Relaxed structures: ScTi3

One point defect at a time was put into ScTi3: Ti vacancy (site 1 of 2); Sc-on-Ti antisite (site 1 of 2). The perfect cell has 32 atoms. Its lattice was held, and the atoms relaxed.

ScTi3 (Pmmn), relaxed in r2SCAN+D3(BJ)-ATM:
{"group": "Pmmn", "origin": 2, "cell": {"a": 4.683, "b": 6.031, "c": 5.256}, "sites": [["Sc", "2a", 0.25, 0.25, 0.8427], ["Ti", "2b", 0.25, 0.75, 0.8142], ["Ti", "4e", 0.25, 0.0043, 0.3415]]}

A neutral Ti vacancy (site 1 of 2) in ScTi3 (Pmmn), 32-atom cell, relaxed in r2SCAN:
{"group": "Imm2", "cell": {"a": 9.414, "b": 12.118, "c": 10.57}, "sites": [["Sc", "4c", 0.2438, 0, 0.3229], ["Sc", "4c", 0.2467, 0.5, 0.3268], ["Sc", "4d", 0, 0.2467, 0.1756], ["Sc", "4d", 0, 0.25, 0.6738], ["Ti", "2a", 0, 0, 0.6588], ["Ti", "2b", 0, 0.5, 0.1572], ["Ti", "2b", 0, 0.5, 0.6551], ["Ti", "4d", 0, 0.1223, 0.9161], ["Ti", "4d", 0, 0.1332, 0.4288], ["Ti", "4d", 0, 0.3718, 0.9235], ["Ti", "4d", 0, 0.3723, 0.422], ["Ti", "8e", 0.2449, 0.3772, 0.5754], ["Ti", "8e", 0.2489, 0.2487, 0.8444], ["Ti", "8e", 0.2494, 0.3771, 0.0787]]}

A neutral Ti vacancy (site 1 of 2) in ScTi3 (Pmmn), 32-atom cell, relaxed in PBEsol:
{"group": "Imm2", "cell": {"a": 9.296, "b": 11.964, "c": 10.435}, "sites": [["Sc", "4c", 0.2367, 0, 0.32], ["Sc", "4c", 0.2489, 0.5, 0.326], ["Sc", "4d", 0, 0.245, 0.1754], ["Sc", "4d", 0, 0.2489, 0.6743], ["Ti", "2a", 0, 0, 0.6583], ["Ti", "2b", 0, 0.5, 0.1601], ["Ti", "2b", 0, 0.5, 0.6595], ["Ti", "4d", 0, 0.1224, 0.9195], ["Ti", "4d", 0, 0.1335, 0.4308], ["Ti", "4d", 0, 0.3737, 0.4216], ["Ti", "4d", 0, 0.376, 0.9215], ["Ti", "8e", 0.2443, 0.3776, 0.5742], ["Ti", "8e", 0.2483, 0.3784, 0.0772], ["Ti", "8e", 0.2485, 0.249, 0.8455]]}

A neutral Ti vacancy (site 1 of 2) in ScTi3 (Pmmn), 32-atom cell, relaxed in r2SCAN+D3(BJ)-ATM:
{"group": "Imm2", "cell": {"a": 9.366, "b": 12.062, "c": 10.512}, "sites": [["Sc", "4c", 0.2408, 0, 0.3219], ["Sc", "4c", 0.2476, 0.5, 0.3268], ["Sc", "4d", 0, 0.2461, 0.1754], ["Sc", "4d", 0, 0.2495, 0.6737], ["Ti", "2a", 0, 0, 0.6585], ["Ti", "2b", 0, 0.5, 0.1587], ["Ti", "2b", 0, 0.5, 0.6573], ["Ti", "4d", 0, 0.1224, 0.9173], ["Ti", "4d", 0, 0.1332, 0.4287], ["Ti", "4d", 0, 0.3729, 0.4215], ["Ti", "4d", 0, 0.3734, 0.9223], ["Ti", "8e", 0.2449, 0.3772, 0.5758], ["Ti", "8e", 0.2487, 0.2487, 0.8442], ["Ti", "8e", 0.2489, 0.3774, 0.0786]]}

A neutral Sc-on-Ti antisite (site 1 of 2) in ScTi3 (Pmmn), 32-atom cell, relaxed in r2SCAN:
{"group": "Imm2", "cell": {"a": 9.414, "b": 12.118, "c": 10.57}, "sites": [["Sc", "2a", 0, 0, 0.162], ["Sc", "4c", 0.2435, 0.5, 0.8315], ["Sc", "4c", 0.2476, 0.5, 0.3292], ["Sc", "4d", 0, 0.2504, 0.6728], ["Sc", "4d", 0, 0.2526, 0.172], ["Ti", "2a", 0, 0, 0.6595], ["Ti", "2b", 0, 0.5, 0.1545], ["Ti", "2b", 0, 0.5, 0.6533], ["Ti", "4d", 0, 0.1273, 0.4243], ["Ti", "4d", 0, 0.1283, 0.917], ["Ti", "4d", 0, 0.37, 0.9227], ["Ti", "4d", 0, 0.3715, 0.4212], ["Ti", "8e", 0.2468, 0.3737, 0.576], ["Ti", "8e", 0.2493, 0.1232, 0.5799], ["Ti", "8e", 0.2493, 0.2491, 0.3415]]}

A neutral Sc-on-Ti antisite (site 1 of 2) in ScTi3 (Pmmn), 32-atom cell, relaxed in PBEsol:
{"group": "Imm2", "cell": {"a": 9.296, "b": 11.964, "c": 10.435}, "sites": [["Sc", "2a", 0, 0, 0.1612], ["Sc", "4c", 0.2442, 0.5, 0.8312], ["Sc", "4c", 0.2482, 0.5, 0.329], ["Sc", "4d", 0, 0.2503, 0.673], ["Sc", "4d", 0, 0.2525, 0.1723], ["Ti", "2a", 0, 0, 0.6583], ["Ti", "2b", 0, 0.5, 0.1542], ["Ti", "2b", 0, 0.5, 0.6531], ["Ti", "4d", 0, 0.1278, 0.4243], ["Ti", "4d", 0, 0.1289, 0.9172], ["Ti", "4d", 0, 0.3701, 0.9223], ["Ti", "4d", 0, 0.3714, 0.4213], ["Ti", "8e", 0.2469, 0.374, 0.5762], ["Ti", "8e", 0.2494, 0.2492, 0.342], ["Ti", "8e", 0.2495, 0.123, 0.5798]]}

A neutral Sc-on-Ti antisite (site 1 of 2) in ScTi3 (Pmmn), 32-atom cell, relaxed in r2SCAN+D3(BJ)-ATM:
{"group": "Imm2", "cell": {"a": 9.366, "b": 12.062, "c": 10.512}, "sites": [["Sc", "2a", 0, 0, 0.162], ["Sc", "4c", 0.2438, 0.5, 0.8316], ["Sc", "4c", 0.2478, 0.5, 0.3293], ["Sc", "4d", 0, 0.2504, 0.6726], ["Sc", "4d", 0, 0.2525, 0.1718], ["Ti", "2a", 0, 0, 0.6596], ["Ti", "2b", 0, 0.5, 0.1551], ["Ti", "2b", 0, 0.5, 0.654], ["Ti", "4d", 0, 0.1273, 0.424], ["Ti", "4d", 0, 0.1282, 0.9168], ["Ti", "4d", 0, 0.3703, 0.9223], ["Ti", "4d", 0, 0.3717, 0.4208], ["Ti", "8e", 0.2469, 0.3738, 0.5764], ["Ti", "8e", 0.2494, 0.2491, 0.3412], ["Ti", "8e", 0.2494, 0.1232, 0.5802]]}
